Trigonal Al5B2P2N5 from first principles

This crystal was built from Al5B2P2As5 (R3m; itself made from AlAs by substitution) by replacing As by N.

We optimised the atoms and lattice with plane-wave r2SCAN in our DFT code, keeping the symmetry. For comparison we relaxed it with the hybrid HSE06 (our DFT code) and PBEsol (our DFT code).

Computing times, on virtual CPUs of a shared AMD EPYC server
Method | k-points | One run
r2SCAN (our DFT code) | 11×11×11 | 3 min on 1 CPU
r2SCAN (VASP) | 11×11×11 | not given
PBEsol (our DFT code) | 11×11×11 | 2.2 min on 1 CPU
mBEEF (VASP) | 11×11×11 | not given
HSE06 (our DFT code) | 10×10×10 | 65 s on 16 CPUs
One run is the wall time to compute the 14-atom cell from scratch, at fixed geometry with those k-points, plus any analysis of its bands, orbitals and charges, which differs between methods.

An atom moved by 0.9 Å as the cell relaxed, so its bonds may not be those that it was built with. A machine-learned potential finds that this structure, once disturbed, distorts and gains at least 72 meV per atom. The formation energy's elemental references include orthorhombic P. HSE06 tends to make a metal's bands too wide and its moments too large, so a GGA is often nearer to measurement. The density of states is a broadened average over interpolated bands, and can be 20% or more from the value at the Fermi level itself.

The crystal is trigonal (R3m). Its primitive cell in POSCAR format:
Al5B2P2N5
1.0
-3.0984 0 0
1.5492 -2.6833 0
1.5492 0.8944 18.6168
B Al P N
2 5 2 5
Direct
0.1558 0.5779 0.7338
0.7469 0.8735 0.6204
0.9892 0.9946 0.9838
0.5655 0.2827 0.8482
0.3033 0.1516 0.4549
0.8363 0.4182 0.2545
0.4128 0.7064 0.1192
0.3872 0.1936 0.5808
0.9203 0.4602 0.3805
0.6328 0.3164 0.9491
0.2099 0.6049 0.8148
0.8031 0.9016 0.7047
0.4804 0.7402 0.2206
0.0565 0.0283 0.0848

Method | Formation energy (eV/atom) | Volume per atom (Å³) | Density of states within 0.4 eV of E_F (states/eV per atom)
r2SCAN | −0.907 | 11.06 | 0.09
HSE06 | −0.825 | 10.94 | 0.08
PBEsol | −0.834 | 11.00 | 0.12

It has no band gap in r2SCAN, and the states at the Fermi level are mainly Al p and P p. It has none in HSE06 either.

At 0 K, the machine-learned potential PET-MAD-S 1.6 finds almost no stiffness against one strain.